HfFe2AlSb (P4mm)

This crystal was derived from HfFe2InSb (I4mm; itself made from Co2ZrSi2 by substitution) by replacing In by Al.

The geometry is from PBE (VASP, 450 eV cutoff) under symmetry constraints.

Computing times, on virtual CPUs of a shared server
Method | k-points | One run
PBE (VASP) | 9×9×3 | 4.4 min on 2 CPUs
One run is the wall time to compute the 10-atom cell from scratch, at fixed geometry with those k-points, plus any analysis of its bands, orbitals and charges, which differs between methods.

To within 0.02 Å, the relaxed crystal has the higher symmetry I4mm. A machine-learned potential finds that this structure, once disturbed, distorts and gains at least 84 meV per atom. In a test of crystals so near a higher symmetry, about one in twenty had stopped over 1 meV per atom short of its minimum. The density of states is a broadened average over interpolated bands, and can be 20% or more from the value at the Fermi level itself. Bulk HfFe2AlSb was computed with one antiparallel order, which can lower its symmetry. At its relaxed geometry under PBE, the parallel order ends within 15 meV per magnetic atom, so the true order is left open.

The crystal is tetragonal (P4mm). Its primitive cell in POSCAR format:
HfFe2AlSb
1.0
3.8142 0 0
0 3.8142 0
0 0 11.6991
Fe Al Sb Hf
4 2 2 2
Direct
0.5 0 0.7627
0 0.5 0.7627
0 0.5 0.2627
0.5 0 0.2627
0.5 0.5 0.8872
0 0 0.3872
0 0 0.6087
0.5 0.5 0.1087
0 0 0.9787
0.5 0.5 0.4786

Property | PBE
Formation energy (eV/atom) | −0.068
Volume per atom (Å³) | 17.02
Density of states within 0.4 eV of E_F (states/eV per atom) | 0.84

It has no band gap in PBE, and the states at the Fermi level are mainly Fe d. The machine-learned potential SevenNet-0 has no result, as it relaxes the parent to another structure.